Ru2CuAl6 (C2/m)

The starting structure is that of RuAl2 (I4/mmm), with 1/3 of the Ru replaced by Cu in one ordered arrangement.

Structure relaxed by PBE in the program GPAW. Relaxed separately: the machine-learned potential PET-OMAD-S.

Computing times, on virtual CPUs of a shared server
Method | k-points | One run
PBE (GPAW) | 10×10×4 | 2.3 min on 8 CPUs
r2SCAN (VASP) | 10×10×4 | not given
PET-OMAD-S | n/a | under 1 s on 1 CPU
One run is the wall time to compute the 9-atom cell from scratch, at fixed geometry with those k-points, plus any analysis of its bands, orbitals and charges, which differs between methods.

The density of states is a broadened average over interpolated bands, and can be 20% or more from the value at the Fermi level itself. The k-mesh alone can make changes of about 3% in the density of states, so its trend here is hardly resolved.

The crystal is monoclinic (C2/m). Its primitive cell in POSCAR format:
Ru2CuAl6
1.0
4.4836 -1.589 -0.0412
4.4836 1.589 -0.0412
-3.3126 0 9.0032
Al Cu Ru
6 1 2
Direct
0.3357 0.3357 0.7766
0.6548 0.6548 0.8857
0.3413 0.3413 0.4484
0.6587 0.6587 0.5516
0.3452 0.3452 0.1143
0.6643 0.6643 0.2234
0 0 0
0.9993 0.9993 0.6678
0.0007 0.0007 0.3322

Property | Method and value
Formation energy (eV/atom) | PBE gives −0.462, PET-OMAD-S gives −0.449
Volume per atom (Å³) | PBE gives 14.21, PET-OMAD-S gives 13.81
Bulk modulus (GPa) | PET-OMAD-S gives 135
Density of states at E_F (states/eV per atom) | PBE gives 0.22
Highest phonon at Γ (cm⁻¹) | PET-OMAD-S gives 426

It has no band gap in PBE, and the states at the Fermi level are mainly Ru d.

At 0 K, local-orbital optB88-vdW in the program CP2K finds no imaginary vibration at the zone centre, though PET-OMAD-S finds it unstable, with imaginary vibration in a supercell of 36 atoms (down to 48i cm⁻¹).